Relaxed structures: SbS

One point defect at a time was put into SbS: Sb-on-S antisite (site 3 of 3); Sb vacancy (site 1 of 3). The perfect cell has 36 atoms. Its lattice was held, and the atoms relaxed.

SbS (P-3m1), relaxed in r2SCAN+D3(BJ) (VASP):
{"group": "P-3m1", "cell": {"a": 3.951, "c": 22.604}, "sites": [["S", "2c", 0, 0, 0.3403], ["S", "2d", "1/3", "2/3", 0.2008], ["S", "2d", "1/3", "2/3", 0.9389], ["Sb", "2c", 0, 0, 0.1221], ["Sb", "2d", "1/3", "2/3", 0.4625], ["Sb", "2d", "1/3", "2/3", 0.7223]]}

SbS (P-3m1), relaxed in rev-vdW-DF2 (VASP):
{"group": "P-3m1", "cell": {"a": 3.995, "c": 21.991}, "sites": [["S", "2c", 0, 0, 0.3471], ["S", "2d", "1/3", "2/3", 0.0588], ["S", "2d", "1/3", "2/3", 0.797], ["Sb", "2c", 0, 0, 0.1219], ["Sb", "2d", "1/3", "2/3", 0.2818], ["Sb", "2d", "1/3", "2/3", 0.539]]}

SbS (P-3m1), relaxed in LDA (SIESTA) (doubtful: it relaxed to a cell whose proportions differ from the given one's by over 8%):
{"group": "P-3m1", "cell": {"a": 3.982, "c": 21.013}, "sites": [["S", "2c", 0, 0, 0.352], ["S", "2d", "1/3", "2/3", 0.2019], ["S", "2d", "1/3", "2/3", 0.9482], ["Sb", "2c", 0, 0, 0.1189], ["Sb", "2d", "1/3", "2/3", 0.4599], ["Sb", "2d", "1/3", "2/3", 0.7167]]}

A neutral Sb-on-S antisite (site 3 of 3) in SbS (P-3m1), 36-atom cell, spin-polarized, relaxed in r2SCAN+D3(BJ) (VASP):
{"group": "P31m", "cell": {"a": 6.844, "c": 22.604}, "sites": [["S", "1a", 0, 0, 0.0645], ["S", "2b", "1/3", "2/3", 0.0622], ["S", "2b", "1/3", "2/3", 0.7924], ["S", "3c", 0, 0.3101, 0.9424], ["S", "3c", 0, 0.3226, 0.203], ["S", "3c", 0, 0.6553, 0.3427], ["S", "3c", 0, 0.6839, 0.6507], ["Sb", "1a", 0, 0, 0.2753], ["Sb", "1a", 0, 0, 0.5455], ["Sb", "1a", 0, 0, 0.7955], ["Sb", "2b", "1/3", "2/3", 0.2818], ["Sb", "2b", "1/3", "2/3", 0.5383], ["Sb", "3c", 0, 0.3244, 0.4643], ["Sb", "3c", 0, 0.3416, 0.7156], ["Sb", "3c", 0, 0.6659, 0.1237], ["Sb", "3c", 0, 0.6755, 0.8808]]}

A neutral Sb-on-S antisite (site 3 of 3) in SbS (P-3m1), 36-atom cell, spin-polarized, relaxed in rev-vdW-DF2 (VASP):
{"group": "P31m", "cell": {"a": 6.92, "c": 21.991}, "sites": [["S", "1a", 0, 0, 0.0597], ["S", "2b", "1/3", "2/3", 0.0588], ["S", "2b", "1/3", "2/3", 0.7952], ["S", "3c", 0, 0.3135, 0.6462], ["S", "3c", 0, 0.3379, 0.3476], ["S", "3c", 0, 0.6704, 0.2038], ["S", "3c", 0, 0.6836, 0.9464], ["Sb", "1a", 0, 0, 0.2811], ["Sb", "1a", 0, 0, 0.5443], ["Sb", "1a", 0, 0, 0.7959], ["Sb", "2b", "1/3", "2/3", 0.2823], ["Sb", "2b", "1/3", "2/3", 0.5386], ["Sb", "3c", 0, 0.3324, 0.8827], ["Sb", "3c", 0, 0.3334, 0.1221], ["Sb", "3c", 0, 0.6623, 0.7138], ["Sb", "3c", 0, 0.6729, 0.4606]]}

A neutral Sb-on-S antisite (site 3 of 3) in SbS (P-3m1), 36-atom cell, spin-polarized, relaxed in LDA (SIESTA) (doubtful: it relaxed to a cell whose proportions differ from the given one's by over 8%):
{"group": "P31m", "cell": {"a": 6.897, "c": 21.013}, "sites": [["S", "1a", 0, 0, 0.9477], ["S", "2b", "1/3", "2/3", 0.2021], ["S", "2b", "1/3", "2/3", 0.9478], ["S", "3c", 0, 0.3175, 0.0464], ["S", "3c", 0, 0.3328, 0.7977], ["S", "3c", 0, 0.6649, 0.6481], ["S", "3c", 0, 0.6825, 0.3571], ["Sb", "1a", 0, 0, 0.2017], ["Sb", "1a", 0, 0, 0.4584], ["Sb", "1a", 0, 0, 0.7173], ["Sb", "2b", "1/3", "2/3", 0.4613], ["Sb", "2b", "1/3", "2/3", 0.717], ["Sb", "3c", 0, 0.3309, 0.5415], ["Sb", "3c", 0, 0.3377, 0.2868], ["Sb", "3c", 0, 0.6644, 0.1144], ["Sb", "3c", 0, 0.6668, 0.8808]]}

A neutral Sb vacancy (site 1 of 3) in SbS (P-3m1), 36-atom cell, relaxed in r2SCAN+D3(BJ) (VASP):
{"group": "P31m", "cell": {"a": 6.844, "c": 22.604}, "sites": [["S", "1a", 0, 0, 0.2119], ["S", "1a", 0, 0, 0.9284], ["S", "2b", "1/3", "2/3", 0.1963], ["S", "2b", "1/3", "2/3", 0.9283], ["S", "3c", 0, 0.3172, 0.3448], ["S", "3c", 0, 0.3594, 0.6532], ["S", "3c", 0, 0.651, 0.0572], ["S", "3c", 0, 0.6638, 0.7913], ["Sb", "1a", 0, 0, 0.4792], ["Sb", "2b", "1/3", "2/3", 0.4823], ["Sb", "2b", "1/3", "2/3", 0.7165], ["Sb", "3c", 0, 0.3342, 0.8658], ["Sb", "3c", 0, 0.3476, 0.1192], ["Sb", "3c", 0, 0.6697, 0.5586], ["Sb", "3c", 0, 0.6814, 0.2817]]}

A neutral Sb vacancy (site 1 of 3) in SbS (P-3m1), 36-atom cell, relaxed in rev-vdW-DF2 (VASP):
{"group": "P31m", "cell": {"a": 6.92, "c": 21.991}, "sites": [["S", "1a", 0, 0, 0.2073], ["S", "1a", 0, 0, 0.9344], ["S", "2b", "1/3", "2/3", 0.2021], ["S", "2b", "1/3", "2/3", 0.9345], ["S", "3c", 0, 0.337, 0.7918], ["S", "3c", 0, 0.3382, 0.0569], ["S", "3c", 0, 0.6382, 0.6474], ["S", "3c", 0, 0.6744, 0.3492], ["Sb", "1a", 0, 0, 0.4724], ["Sb", "2b", "1/3", "2/3", 0.4734], ["Sb", "2b", "1/3", "2/3", 0.7154], ["Sb", "3c", 0, 0.3284, 0.2833], ["Sb", "3c", 0, 0.3352, 0.5538], ["Sb", "3c", 0, 0.6612, 0.1204], ["Sb", "3c", 0, 0.6662, 0.8695]]}

A neutral Sb vacancy (site 1 of 3) in SbS (P-3m1), 36-atom cell, relaxed in LDA (SIESTA) (doubtful: it relaxed to a cell whose proportions differ from the given one's by over 8%):
{"group": "P31m", "cell": {"a": 6.897, "c": 21.013}, "sites": [["S", "1a", 0, 0, 0.0544], ["S", "1a", 0, 0, 0.7981], ["S", "2b", "1/3", "2/3", 0.0542], ["S", "2b", "1/3", "2/3", 0.7998], ["S", "3c", 0, 0.3278, 0.6483], ["S", "3c", 0, 0.3599, 0.3532], ["S", "3c", 0, 0.6614, 0.2022], ["S", "3c", 0, 0.6658, 0.952], ["Sb", "1a", 0, 0, 0.5342], ["Sb", "2b", "1/3", "2/3", 0.283], ["Sb", "2b", "1/3", "2/3", 0.5322], ["Sb", "3c", 0, 0.3334, 0.1232], ["Sb", "3c", 0, 0.3345, 0.8847], ["Sb", "3c", 0, 0.6662, 0.4492], ["Sb", "3c", 0, 0.6674, 0.718]]}
